Relaxed structures from a DFT study of Na on Al's site in AlF3 (R-3c)

They can include metastable forms and reference structures, such as a clean host or a free molecule. Learned potentials proposed many of the starting structures, and made any amorphous part.

A periodic cell (Al15F48Na, charge +1, net moment 3 μB), relaxed in HSE06:
64
Lattice="-4.884 -8.4593 0 -9.768 0 0 -4.884 -2.8198 -8.323" pbc="T T T"
Al -9.821 -2.882 -8.305
Na -5.081 -2.917 -7.832
F -11.724 -9.88 -7.69
F -11.12 -8.157 -7.351
F -6.856 -5.489 -7.368
F -14.349 -9.902 -7.31
F -16.057 -8.022 -7.269
F -13.607 -7.44 -7.333
F -8.668 -3.873 -7.257
F -11.191 -3.307 -7.259
F -9.031 -9.661 -7.184
F -8.691 -7.196 -7.205
F -11.678 -5.794 -7.206
F -13.635 -4.327 -7.096
Al -14.636 -8.479 -6.261
Al -9.555 -8.416 -6.176
Al -12.22 -4.338 -6.173
Al -7.458 -4.459 -6.094
F -7.48 -2.85 -5.411
F -13.149 -8.884 -5.328
F -5.895 -4.668 -5.266
F -15.639 -9.508 -5.182
F -10.656 -9.509 -5.225
F -14.988 -7.095 -5.187
F -10.262 -7.074 -5.218
F -10.758 -4.581 -5.151
F -12.599 -2.825 -5.2
F -8.4 -5.44 -5.086
F -8.23 -8.647 -5.038
F -13.109 -5.413 -4.982
Al -12.112 -9.881 -4.257
Al -14.648 -5.7 -4.135
Al -9.912 -5.72 -4.098
Al -12.173 -1.421 -4.146
F -8.683 -1.971 -3.389
F -11.867 -8.467 -3.195
F -6.426 -6.018 -3.214
F -6.265 -2.461 -3.164
F -8.927 -6.824 -3.1
F -11.325 -6.027 -3.085
F -9.383 -4.352 -3.065
F -4.528 -4.281 -3.122
F -11.158 -2.485 -3.124
F -3.836 -1.794 -3.124
F -6.898 -8.481 -3.007
F -13.804 -6.789 -2.946
Al -9.688 -2.832 -2.189
Al -12.299 -7.131 -2.063
Al -7.467 -7.021 -2.146
Al -4.867 -2.849 -2.106
F -9.917 -1.133 -1.438
F -7.828 -5.551 -1.15
F -13.198 -8.462 -1.063
F -5.914 -3.898 -1.071
F -3.437 -3.227 -1.088
F -8.311 -3.06 -1.084
F -8.375 -8.089 -1.009
F -10.898 -7.529 -1.034
F -5.956 -7.147 -1.03
F -12.604 -5.705 -0.98
F -10.739 -3.741 -1.021
F -5.244 -1.471 -1.026
Al -7.37 -4.161 -0.071
Al -12.18 -4.221 -0.032

A periodic cell (Al15F48Na, net moment 2 μB), relaxed in HSE06:
64
Lattice="-4.884 -8.4593 0 -9.768 0 0 -4.884 -2.8198 -8.323" pbc="T T T"
Al -9.847 -2.882 -8.302
Na -4.917 -2.719 -8.012
F -6.821 -5.503 -7.45
F -14.322 -9.922 -7.27
F -11.091 -8.121 -7.339
F -16.045 -8.033 -7.328
F -13.6 -7.432 -7.291
F -11.26 -3.245 -7.279
F -8.919 -9.577 -7.188
F -8.672 -7.144 -7.222
F -11.717 -5.724 -7.224
F -8.871 -4.022 -7.245
F -13.692 -4.22 -7.069
F -6.821 -2.795 -6.983
Al -14.646 -8.461 -6.274
Al -9.644 -8.367 -6.261
Al -7.436 -4.421 -6.243
Al -12.248 -4.312 -6.184
F -10.714 -9.527 -5.281
F -13.181 -8.833 -5.272
F -5.946 -4.616 -5.271
F -7.726 -2.845 -5.291
F -15.674 -9.468 -5.211
F -15.034 -7.057 -5.225
F -10.246 -7.051 -5.185
F -8.354 -5.406 -5.162
F -10.767 -4.586 -5.164
F -12.594 -2.813 -5.175
F -8.319 -8.65 -5.047
F -13.142 -5.385 -5.006
Al -12.1 -9.781 -4.221
Al -7.317 -9.84 -4.157
Al -4.918 -5.673 -4.153
Al -9.821 -5.692 -4.119
F -8.639 -1.862 -3.306
F -11.745 -8.38 -3.221
F -6.405 -5.987 -3.212
F -11.117 -2.446 -3.153
F -6.268 -2.439 -3.208
F -8.833 -6.749 -3.073
F -11.243 -5.956 -3.068
F -9.307 -4.278 -3.14
F -4.53 -4.255 -3.14
F -3.847 -1.786 -3.121
F -6.926 -8.483 -3.044
F -13.74 -6.772 -3.028
Al -9.659 -2.832 -2.172
Al -12.265 -7.06 -2.1
Al -4.886 -2.832 -2.115
Al -7.362 -7.04 -2.044
F -9.904 -1.193 -1.386
F -13.106 -8.516 -1.179
F -7.831 -5.576 -1.073
F -5.904 -3.88 -1.09
F -10.753 -3.789 -1.09
F -3.444 -3.192 -1.106
F -8.303 -3.133 -1.054
F -5.322 -1.44 -1.071
F -8.428 -8.117 -0.99
F -10.914 -7.468 -1.007
F -6.02 -7.234 -1.03
F -12.645 -5.668 -1.024
Al -12.189 -4.211 -0.06
Al -7.29 -4.24 0

A periodic cell (Al15F48Na, charge -1, net moment 1 μB), relaxed in HSE06:
64
Lattice="-4.884 -8.4593 0 -9.768 0 0 -4.884 -2.8198 -8.323" pbc="T T T"
Al -12.175 -7.069 -8.313
Al -9.81 -2.876 -8.304
Na -9.818 -11.116 -8.046
F -14.315 -9.896 -7.298
F -11.123 -8.154 -7.325
F -16.062 -8.069 -7.313
F -13.609 -7.419 -7.283
F -6.895 -5.592 -7.338
F -11.26 -3.204 -7.289
F -8.739 -7.203 -7.242
F -11.705 -5.725 -7.227
F -8.924 -3.995 -7.231
F -6.708 -3.041 -7.215
F -8.888 -9.602 -7.134
F -13.645 -4.181 -7.122
Al -14.652 -8.468 -6.269
Al -9.677 -8.41 -6.239
Al -12.234 -4.286 -6.206
Al -7.389 -4.236 -6.25
F -10.74 -9.563 -5.278
F -13.21 -8.861 -5.276
F -5.893 -4.587 -5.254
F -15.685 -9.485 -5.212
F -15.033 -7.064 -5.224
F -10.24 -7.052 -5.196
F -8.341 -5.362 -5.201
F -10.769 -4.571 -5.17
F -12.599 -2.812 -5.163
F -7.813 -2.909 -5.092
F -8.34 -8.656 -5.012
F -13.145 -5.363 -5.044
Al -12.161 -9.894 -4.246
Al -9.771 -5.668 -4.164
Al -4.922 -5.646 -4.178
Al -7.322 -9.843 -4.145
F -11.774 -8.422 -3.265
F -6.417 -5.957 -3.252
F -6.274 -2.449 -3.152
F -8.684 -1.782 -3.191
F -6.903 -8.481 -3.051
F -13.713 -6.737 -3.072
F -8.798 -6.731 -3.101
F -11.206 -5.98 -3.102
F -9.327 -4.267 -3.118
F -4.506 -4.25 -3.124
F -11.136 -2.457 -3.136
F -3.847 -1.784 -3.102
Al -12.244 -7.079 -2.143
Al -7.331 -7.021 -2.06
Al -9.677 -2.828 -2.141
Al -4.886 -2.837 -2.096
F -9.968 -1.226 -1.3
F -13.123 -8.439 -1.193
F -5.922 -7.126 -1.143
F -7.837 -5.577 -1.07
F -5.898 -3.897 -1.069
F -10.764 -3.773 -1.051
F -3.446 -3.192 -1.088
F -5.312 -1.443 -1.058
F -8.408 -8.097 -1.025
F -10.884 -7.484 -1.048
F -12.601 -5.667 -1.041
F -8.303 -3.144 -1.036
Al -2.443 -4.206 -0.008

A periodic cell (Al15F48Na, charge +4), relaxed in DD-RSH-CAM:
64
Lattice="-4.884 -8.4593 0 -9.768 0 0 -4.884 -2.8198 -8.323" pbc="T T T"
F -11.069 -10.738 -8.135
F -11.265 -8.356 -7.802
F -14.64 -9.88 -7.386
F -13.628 -7.575 -7.43
F -7.112 -5.519 -7.436
F -8.993 -7.293 -7.267
F -11.137 -3.566 -7.35
F -8.615 -3.649 -7.253
F -16.155 -7.874 -7.182
F -11.591 -6.188 -7.06
F -13.58 -4.031 -6.959
F -8.351 -9.623 -6.673
Al -10.469 -7.671 -6.493
Al -14.71 -8.472 -6.326
Al -7.465 -4.387 -6.182
Al -12.158 -4.343 -6.147
F -10.847 -9.132 -5.515
F -8.324 -8.922 -5.542
F -13.299 -9.037 -5.393
F -5.953 -4.82 -5.357
F -7.268 -2.819 -5.389
Na -4.879 -2.828 -5.425
F -15.725 -9.425 -5.167
F -14.832 -7.132 -5.178
F -8.443 -5.322 -5.183
F -10.736 -4.521 -5.143
F -12.418 -2.847 -5.11
F -10.394 -6.881 -5.04
F -13.111 -5.342 -4.993
Al -12.193 -9.763 -4.284
Al -14.65 -5.742 -4.157
Al -9.817 -5.548 -4.097
Al -11.993 -1.542 -4.024
F -12.012 -8.291 -3.294
F -8.898 -6.777 -3.263
F -4.734 -4.194 -3.297
F -6.099 -2.145 -3.329
F -6.328 -6.189 -3.18
F -8.583 -1.935 -3.205
F -3.731 -1.895 -3.222
F -7.063 -8.501 -3.12
F -9.225 -4.284 -3.083
F -11.161 -5.79 -2.996
F -10.982 -2.397 -2.977
F -13.692 -6.595 -2.886
Al -7.56 -7.04 -2.261
Al -12.141 -6.906 -2.181
Al -4.885 -2.825 -2.157
Al -9.602 -2.936 -2.119
F -7.838 -5.575 -1.351
F -6.065 -3.739 -1.201
F -3.519 -3.416 -1.2
F -8.455 -7.938 -1.067
F -11.085 -7.727 -1.091
F -5.046 -1.461 -1.083
F -9.797 -1.122 -1.124
F -5.872 -7.378 -0.981
F -10.758 -3.734 -1.02
F -8.625 -0.514 -1
F -12.511 -5.752 -0.889
F -8.374 -3.073 -0.935
Al -7.429 -4.317 -0.208
Al -2.456 -4.198 -0.055
Al -4.948 -0.063 -0.027

A periodic cell (Al15F48Na, charge +2, net moment 4 μB), relaxed in DD-RSH-CAM:
64
Lattice="-4.884 -8.4593 0 -9.768 0 0 -4.884 -2.8198 -8.323" pbc="T T T"
Al -7.344 -7.037 -8.317
Na -10.139 -10.222 -7.877
F -17.654 -9.933 -7.392
F -10.97 -8.128 -7.357
F -7.102 -5.588 -7.373
F -11.273 -3.478 -7.416
F -14.57 -9.93 -7.291
F -15.964 -7.894 -7.32
F -13.485 -7.686 -7.304
F -13.797 -4.105 -7.3
F -8.682 -7.554 -7.169
F -8.82 -3.789 -7.176
F -11.915 -5.79 -7.117
F -6.408 -3.18 -7.12
Al -14.674 -8.495 -6.261
Al -7.357 -4.22 -6.219
Al -12.028 -4.348 -6.106
Al -9.837 -8.182 -6.014
F -12.514 -2.817 -5.374
F -10.893 -9.395 -5.312
F -5.901 -4.733 -5.303
F -15.844 -9.346 -5.243
F -13.362 -9.056 -5.212
F -8.557 -8.955 -5.171
F -14.798 -7.063 -5.245
F -8.335 -5.317 -5.212
F -10.264 -6.874 -5.089
F -13.194 -5.145 -5.088
F -10.662 -4.509 -5.101
F -7.679 -2.922 -5.005
Al -4.925 -5.666 -4.182
Al -12.238 -1.468 -4.199
Al -7.36 -1.419 -4.157
Al -9.64 -5.554 -4.093
F -11.914 -8.33 -3.269
F -6.371 -6.164 -3.334
F -11.044 -2.436 -3.256
F -3.756 -2.07 -3.185
F -7.191 -8.565 -3.149
F -8.765 -6.668 -3.101
F -13.578 -6.563 -3.062
F -11.069 -5.835 -3.059
F -4.764 -4.293 -3.096
F -9.195 -4.221 -3.085
F -6.232 -2.244 -3.108
F -8.69 -1.755 -2.948
Al -7.324 -7.098 -2.152
Al -12.092 -6.917 -2.235
Al -9.745 -2.904 -2.158
Al -4.907 -2.853 -2.099
F -5.857 -7.552 -1.429
F -13.363 -8.258 -1.148
F -10.969 -7.628 -1.098
F -7.531 -5.62 -1.12
F -10.899 -3.747 -1.132
F -5.049 -1.415 -1.092
F -8.397 -7.937 -0.975
F -12.519 -5.75 -0.954
F -6.053 -3.664 -1.011
F -3.598 -3.421 -1.047
F -10.529 -1.405 -1.013
F -8.524 -3.191 -0.892
Al -7.343 -4.267 -0.018
Al -4.887 -0.048 -0.016

A periodic cell (Al15F48Na, charge +1, net moment 3 μB), relaxed in DD-RSH-CAM:
64
Lattice="-4.884 -8.4593 0 -9.768 0 0 -4.884 -2.8198 -8.323" pbc="T T T"
F -11.594 -10.633 -7.308
F -14.442 -9.9 -7.266
F -11.015 -8.007 -7.339
F -15.986 -7.926 -7.256
F -7.06 -5.565 -7.344
F -11.162 -3.364 -7.33
F -8.763 -9.912 -7.228
F -13.492 -7.568 -7.246
F -8.661 -7.455 -7.153
F -11.867 -5.68 -7.167
F -13.905 -4.378 -7.233
F -8.687 -3.779 -7.185
Al -14.641 -8.469 -6.247
Al -9.804 -8.252 -6.093
Al -7.475 -4.409 -6.096
Al -12.004 -4.289 -6.102
F -10.833 -9.477 -5.362
F -5.872 -4.659 -5.41
F -12.562 -2.777 -5.392
F -15.795 -9.348 -5.231
F -13.309 -9.043 -5.229
F -14.827 -7.034 -5.226
F -8.492 -8.861 -5.099
F -10.246 -6.965 -5.083
F -8.403 -5.387 -5.086
F -13.193 -5.123 -5.109
F -10.688 -4.573 -5.071
F -7.553 -2.937 -5.146
Al -14.647 -5.66 -4.15
Al -12.192 -1.405 -4.145
Al -7.326 -1.421 -4.146
Al -9.789 -5.651 -3.968
F -6.409 -6.044 -3.377
F -11.088 -2.519 -3.353
F -11.836 -8.375 -3.321
F -7.032 -8.485 -3.084
F -13.603 -6.583 -3.077
F -4.703 -4.244 -3.137
F -6.186 -2.281 -3.138
F -3.739 -1.968 -3.135
F -8.654 -1.897 -3.093
F -8.796 -6.73 -3.044
F -11.205 -5.969 -3.023
F -9.324 -4.273 -3.031
Al -12.193 -7.109 -2.074
Al -7.315 -6.983 -2.116
Al -9.814 -2.855 -2.092
Al -4.873 -2.83 -2.083
F -12.988 -8.262 -1.16
F -5.895 -7.032 -1.239
F -10.457 -1.607 -1.197
F -10.704 -7.499 -1.123
F -7.733 -5.514 -1.139
F -10.89 -3.956 -1.138
F -6.021 -3.686 -1.046
F -3.56 -3.393 -1.04
F -5.041 -1.409 -1.041
F -8.258 -7.979 -0.917
F -12.567 -5.782 -0.885
F -8.48 -3.167 -0.894
Na -14.749 -8.469 -0.248
Al -9.728 -8.451 -0.029
Al -12.199 -4.271 -0.024
Al -7.34 -4.222 -0.022

A periodic cell (Al15F48Na, net moment 2 μB), relaxed in DD-RSH-CAM:
64
Lattice="-4.884 -8.4593 0 -9.768 0 0 -4.884 -2.8198 -8.323" pbc="T T T"
Na -4.883 -2.821 -8.32
F -6.987 -5.493 -7.38
F -11.171 -3.304 -7.366
F -14.445 -9.873 -7.298
F -11.093 -8.023 -7.327
F -16.007 -7.921 -7.261
F -13.549 -7.551 -7.273
F -9.248 -9.723 -7.153
F -8.646 -7.337 -7.192
F -11.851 -5.712 -7.215
F -8.691 -3.765 -7.201
F -6.69 -2.645 -7.155
F -13.61 -4.037 -7.078
Al -14.654 -8.454 -6.248
Al -9.733 -8.425 -6.229
Al -12.21 -4.271 -6.207
Al -7.409 -4.339 -6.129
F -10.89 -9.479 -5.267
F -5.888 -4.645 -5.335
F -15.765 -9.343 -5.22
F -13.312 -9.015 -5.235
F -10.159 -7.052 -5.161
F -14.855 -7.035 -5.208
F -8.354 -5.383 -5.186
F -10.742 -4.633 -5.243
F -12.479 -2.794 -5.237
F -8.444 -8.824 -5.057
F -13.151 -5.238 -4.992
F -7.637 -2.958 -5.048
Al -12.207 -9.869 -4.163
Al -14.65 -5.64 -4.163
Al -9.765 -5.64 -4.162
Al -12.207 -1.41 -4.163
F -11.893 -8.321 -3.279
F -6.379 -6.043 -3.332
F -11.087 -2.455 -3.268
F -9.372 -4.227 -3.165
F -7.052 -8.486 -3.087
F -8.79 -6.647 -3.082
F -11.177 -5.896 -3.139
F -4.676 -4.244 -3.118
F -6.219 -2.264 -3.092
F -3.767 -1.936 -3.105
F -8.641 -1.801 -3.061
F -13.644 -6.635 -2.99
Al -12.124 -6.94 -2.196
Al -7.322 -7.009 -2.117
Al -9.796 -2.853 -2.098
Al -4.877 -2.825 -2.078
F -12.849 -8.627 -1.172
F -5.924 -7.246 -1.244
F -10.279 -1.554 -1.174
F -10.844 -7.516 -1.123
F -7.68 -5.568 -1.11
F -10.885 -3.939 -1.134
F -5.982 -3.729 -1.053
F -3.524 -3.357 -1.065
F -8.363 -7.976 -0.958
F -8.437 -3.257 -0.999
F -5.088 -1.407 -1.028
F -12.544 -5.783 -0.947
Al -12.207 -4.229 -0.002
Al -7.323 -4.23 -0.001
Al -4.883 -0.001 -0.001

A periodic cell (Al15F48Na, charge -1, net moment 1 μB), relaxed in DD-RSH-CAM:
64
Lattice="-4.884 -8.4593 0 -9.768 0 0 -4.884 -2.8198 -8.323" pbc="T T T"
F -14.379 -9.864 -7.263
F -15.985 -7.968 -7.274
F -11.076 -8.021 -7.323
F -13.528 -7.524 -7.255
F -7.066 -5.645 -7.318
F -11.132 -3.281 -7.327
F -9.288 -9.868 -7.207
F -8.669 -7.591 -7.223
F -11.804 -5.715 -7.197
F -8.748 -3.788 -7.229
F -13.557 -4.025 -7.149
F -6.39 -3.109 -7.064
Al -14.634 -8.452 -6.24
Al -12.195 -4.236 -6.228
Al -7.317 -4.206 -6.225
Al -9.832 -8.305 -6.118
F -10.854 -9.456 -5.298
F -12.541 -2.734 -5.293
F -15.78 -9.335 -5.232
F -13.304 -8.966 -5.2
F -14.857 -7.042 -5.215
F -10.18 -6.953 -5.158
F -8.392 -5.24 -5.214
F -5.927 -4.717 -5.223
F -10.79 -4.582 -5.168
F -8.492 -8.841 -5.093
F -13.177 -5.18 -5.047
F -7.689 -2.888 -5.027
Al -14.631 -5.639 -4.153
Al -12.195 -1.416 -4.16
Al -9.749 -5.572 -4.121
Al -7.342 -1.415 -4.138
F -11.079 -2.536 -3.39
F -11.805 -8.376 -3.301
F -6.323 -6.076 -3.263
F -7.038 -8.487 -3.105
F -13.571 -6.58 -3.089
F -8.719 -6.628 -3.133
F -11.128 -5.984 -3.084
F -9.326 -4.223 -3.106
F -4.652 -4.231 -3.09
F -6.2 -2.29 -3.118
F -3.743 -1.93 -3.1
F -8.674 -1.809 -3.038
Al -12.159 -7.067 -2.099
Al -7.302 -7.005 -2.083
Al -9.824 -2.852 -2.117
Al -4.873 -2.815 -2.07
F -10.586 -1.645 -1.291
F -13.013 -8.157 -1.186
F -10.704 -7.454 -1.107
F -5.937 -7.17 -1.15
F -7.715 -5.518 -1.112
F -10.859 -3.985 -1.148
F -6.01 -3.71 -1.052
F -5.099 -1.395 -1.053
F -8.337 -7.975 -0.992
F -12.529 -5.718 -0.954
F -3.551 -3.351 -1.017
F -8.483 -3.182 -0.949
Na -9.817 -0.228 -0.199
Al -9.735 -8.446 -0.001
Al -12.18 -4.253 -0.02
Al -7.35 -4.189 -0.01
